FrRbK2Br2Cl2 (P2/m)

FrRbK2Br2Cl2 was modelled from CsRbK2Cl4 (P2/m) by replacing Cs by Fr, then replacing 50% of the Cl by Br in an ordered pattern.

Method
The geometry is from r2SCAN (VASP, 450 eV cutoff) under symmetry constraints. Values from the hybrid HSE06 (VASP), PBEsol (VASP) and the machine-learned potential PET-MAD-S 1.6 follow a separate relaxation.

Computing times, on virtual CPUs of a shared Intel Xeon server
Method | k-points | One run
r2SCAN (VASP) | 4×6×4 | 5.4 min on 2 CPUs
PBEsol (VASP) | 4×6×4 | 3.2 min on 1 CPU
LAK (VASP) | 4×6×4 | 6.8 min on 2 CPUs
MS1 (VASP) | 4×6×4 | 3.3 min on 4 CPUs
HSE06 (VASP) | 2×4×2 | 3 min on 16 CPUs
M06-SX (VASP) | 2×4×2 | 24 min on 16 CPUs
PET-MAD-S 1.6 | n/a | under 1 s on 1 CPU
One run is the wall time to compute the 8-atom cell from scratch, at fixed geometry with those k-points, plus any analysis of its bands, orbitals and charges, which differs between methods. Semilocal runs correct the energies, forces and stresses of HSE06 (VASP) and M06-SX (VASP) for a coarse k-mesh, and a single run's time leaves them out.

The formation energy's elemental references include the Br2 molecule. The HSE06 k-mesh is coarse, which can put its gap about 0.05 eV off.

Properties
Property | r2SCAN | HSE06 | PBEsol | PET-MAD-S 1.6
Band gap (eV) | 5.01 | 5.58 | 4.36 | n/a
Formation energy (eV/atom) | −2.115 | −1.960 | −1.885 | −2.119
Volume per atom (Å³) | 38.53 | 39.42 | 37.36 | 38.85
Mean static permittivity | n/a | n/a | 6.5 | n/a
Bulk modulus (GPa) | 15 | n/a | 15 | 14
Harmonic-mean electron mass (m_e) | 0.400 | n/a | 0.378 | n/a

In r2SCAN the gap is direct; the valence edge is mainly Br p and Cl p; the conduction edge is mainly Br s, Fr s and Cl s.

Stability
At 0 K, PBEsol finds no imaginary vibration at the zone centre. Its r2SCAN energy of mixing from FrRbK2Cl4 and FrRbK2Br4 in the P2/m structure is +5 meV/atom.

Structure
The crystal is monoclinic (P2/m). Its primitive cell in POSCAR format:
FrRbK2Br2Cl2
1.0
8.2848 0 -0.038
0 4.7326 0
-2.795 0 7.8749
Br Cl K Rb Fr
2 2 2 1 1
Direct
0.253 0 0.729
0.747 0 0.271
0.2691 0.5 0.276
0.7309 0.5 0.724
0 0.5 0.5
0.5 0 0.5
0.5 0.5 0
0 0 0

Fr has 2 Br at 3.57 and 4 Cl at 3.52 Å; Rb has 4 Br at 3.43 and 2 Cl at 3.46 Å.